Relaxed structures: MnIr2Co

In MnIr2Co, one Mn atom in 8 was replaced by V, Cr or Fe. All runs used one cell of 32 atoms, in which the atoms and the lattice relaxed.

V substituting for Mn in MnIr2Co (P4/mmm), 1 in 8, spin-polarized, relaxed in r2SCAN (doubtful):
{"group": "I4/mmm", "cell": {"a": 7.696, "c": 14.246}, "sites": [["Co", "8f", 0.25, 0.25, 0.25], ["Co", "8h", 0.2484, 0.2484, 0], ["Ir", "16n", 0, 0.2495, 0.1225], ["Ir", "16n", 0, 0.25, 0.3769], ["Mn", "2b", 0, 0, 0.5], ["Mn", "4c", 0, 0.5, 0], ["Mn", "4d", 0, 0.5, 0.25], ["Mn", "4e", 0, 0, 0.2504], ["V", "2a", 0, 0, 0]]}

V substituting for Mn in MnIr2Co (P4/mmm), 1 in 8, spin-polarized, relaxed in PBEsol:
{"group": "I4/mmm", "cell": {"a": 7.458, "c": 14.337}, "sites": [["Co", "8f", 0.25, 0.25, 0.25], ["Co", "8h", 0.2491, 0.2491, 0], ["Ir", "16n", 0, 0.2501, 0.375], ["Ir", "16n", 0, 0.2501, 0.125], ["Mn", "2b", 0, 0, 0.5], ["Mn", "4c", 0, 0.5, 0], ["Mn", "4d", 0, 0.5, 0.25], ["Mn", "4e", 0, 0, 0.2503], ["V", "2a", 0, 0, 0]]}

V substituting for Mn in MnIr2Co (P4/mmm), 1 in 8, spin-polarized, relaxed in r2SCAN+rVV10 (doubtful):
{"group": "I4/mmm", "cell": {"a": 7.656, "c": 14.324}, "sites": [["Co", "8f", 0.25, 0.25, 0.25], ["Co", "8h", 0.2479, 0.2479, 0], ["Ir", "16n", 0, 0.2487, 0.1236], ["Ir", "16n", 0, 0.2504, 0.3759], ["Mn", "2b", 0, 0, 0.5], ["Mn", "4c", 0, 0.5, 0], ["Mn", "4d", 0, 0.5, 0.25], ["Mn", "4e", 0, 0, 0.2506], ["V", "2a", 0, 0, 0]]}

Cr substituting for Mn in MnIr2Co (P4/mmm), 1 in 8, spin-polarized, relaxed in r2SCAN (doubtful):
{"group": "I4/mmm", "cell": {"a": 7.655, "c": 14.324}, "sites": [["Co", "8f", 0.25, 0.25, 0.25], ["Co", "8h", 0.248, 0.248, 0], ["Cr", "2a", 0, 0, 0], ["Ir", "16n", 0, 0.2498, 0.1232], ["Ir", "16n", 0, 0.2501, 0.3771], ["Mn", "2b", 0, 0, 0.5], ["Mn", "4c", 0, 0.5, 0], ["Mn", "4d", 0, 0.5, 0.25], ["Mn", "4e", 0, 0, 0.2503]]}

Cr substituting for Mn in MnIr2Co (P4/mmm), 1 in 8, spin-polarized, relaxed in PBEsol:
{"group": "I4/mmm", "cell": {"a": 7.452, "c": 14.329}, "sites": [["Co", "8f", 0.25, 0.25, 0.25], ["Co", "8h", 0.2473, 0.2473, 0], ["Cr", "2a", 0, 0, 0], ["Ir", "16n", 0, 0.2495, 0.1248], ["Ir", "16n", 0, 0.2502, 0.3751], ["Mn", "2b", 0, 0, 0.5], ["Mn", "4c", 0, 0.5, 0], ["Mn", "4d", 0, 0.5, 0.25], ["Mn", "4e", 0, 0, 0.2505]]}

Cr substituting for Mn in MnIr2Co (P4/mmm), 1 in 8, spin-polarized, relaxed in r2SCAN+rVV10 (doubtful):
{"group": "I4/mmm", "cell": {"a": 7.643, "c": 14.342}, "sites": [["Co", "8f", 0.25, 0.25, 0.25], ["Co", "8h", 0.2489, 0.2489, 0], ["Cr", "2a", 0, 0, 0], ["Ir", "16n", 0, 0.2493, 0.1242], ["Ir", "16n", 0, 0.2501, 0.3756], ["Mn", "2b", 0, 0, 0.5], ["Mn", "4c", 0, 0.5, 0], ["Mn", "4d", 0, 0.5, 0.25], ["Mn", "4e", 0, 0, 0.2504]]}

Fe substituting for Mn in MnIr2Co (P4/mmm), 1 in 8, spin-polarized, relaxed in r2SCAN (doubtful):
{"group": "I4/mmm", "cell": {"a": 7.66, "c": 14.282}, "sites": [["Co", "8f", 0.25, 0.25, 0.25], ["Co", "8h", 0.2475, 0.2475, 0], ["Fe", "2a", 0, 0, 0], ["Ir", "16n", 0, 0.2495, 0.1266], ["Ir", "16n", 0, 0.2503, 0.3733], ["Mn", "2b", 0, 0, 0.5], ["Mn", "4c", 0, 0.5, 0], ["Mn", "4d", 0, 0.5, 0.25], ["Mn", "4e", 0, 0, 0.2505]]}

Fe substituting for Mn in MnIr2Co (P4/mmm), 1 in 8, spin-polarized, relaxed in PBEsol:
{"group": "I4/mmm", "cell": {"a": 7.451, "c": 14.308}, "sites": [["Co", "8f", 0.25, 0.25, 0.25], ["Co", "8h", 0.2495, 0.2495, 0.5], ["Fe", "2a", 0, 0, 0], ["Ir", "16n", 0, 0.2499, 0.1248], ["Ir", "16n", 0, 0.2501, 0.3748], ["Mn", "2b", 0, 0, 0.5], ["Mn", "4c", 0, 0.5, 0], ["Mn", "4d", 0, 0.5, 0.25], ["Mn", "4e", 0, 0, 0.2501]]}

Fe substituting for Mn in MnIr2Co (P4/mmm), 1 in 8, spin-polarized, relaxed in r2SCAN+rVV10 (doubtful):
{"group": "I4/mmm", "cell": {"a": 7.642, "c": 14.335}, "sites": [["Co", "8f", 0.25, 0.25, 0.25], ["Co", "8h", 0.2477, 0.2477, 0], ["Fe", "2a", 0, 0, 0], ["Ir", "16n", 0, 0.2491, 0.1248], ["Ir", "16n", 0, 0.2503, 0.3753], ["Mn", "2b", 0, 0, 0.5], ["Mn", "4c", 0, 0.5, 0], ["Mn", "4d", 0, 0.5, 0.25], ["Mn", "4e", 0, 0, 0.2507]]}
